Crystal record: HfW2C2 (Immm)

HfW2C2 was built from ZrNb2C2 (Immm) by replacing Zr by Ti, then replacing Nb by W, then replacing Ti by Hf.

Structure relaxed by r2SCAN in a DFT program. Relaxed separately: the hybrid HSE06, PBEsol and the hybrid HSE12s+SOC.

Computing times, on virtual CPUs of a shared AMD EPYC server
Method | k-points | One run
r2SCAN | 14×14×14 | 1.8 min on 1 CPU
PBEsol | 14×14×14 | 81 s on 1 CPU
HSE06 | 11×11×11 | 43 s on 8 CPUs
HSE12s+SOC | 11×11×11 | 4.5 min on 16 CPUs
One run is the wall time to compute the 5-atom cell from scratch, at fixed geometry with those k-points, plus any analysis of its bands, orbitals and charges, which differs between methods.

The formation energy's elemental references include diamond-cubic C. HSE06 tends to make a metal's bands too wide and its moments too large, so a GGA is often nearer to measurement. HSE12s+SOC tends to make a metal's bands too wide and its moments too large, so a GGA is often nearer to measurement. HSE12s is a refit of the screened hybrid HSE06, with more exact exchange of half the range. The density of states is a broadened average over interpolated bands, and can be 20% or more from the value at the Fermi level itself.

The crystal is orthorhombic, Immm (No. 71), with a = 3.113 Å, b = 4.247 Å, c = 9.706 Å. Its sites are C 4j (1/2, 0, 0.167); Hf 2a (0, 0, 0); W 4i (0, 0, 0.316).

Property | r2SCAN | HSE06 | PBEsol | HSE12s+SOC
Formation energy (eV/atom) | −0.339 | −0.311 | −0.346 | n/a
Volume per atom (Å³) | 12.83 | 12.80 | 12.58 | 12.94
Bulk modulus (GPa) | n/a | n/a | 234 | n/a
Density of states at E_F (states/eV per atom) | 0.50 | 0.43 | 0.50 | 0.40
Shear modulus (GPa) | n/a | n/a | 129 | n/a
Debye temperature from elasticity (K) | n/a | n/a | 417 | n/a
Highest phonon at Γ (cm⁻¹) | 681 | 712 | 691 | n/a

It has no band gap in r2SCAN, and the states at the Fermi level are mainly W d. It has none in HSE06 or HSE12s+SOC either. The machine-learned potential SevenNet-l3i5 disagrees on the shear modulus, giving 76 GPa.

At 0 K, r2SCAN finds no imaginary vibration at the zone centre.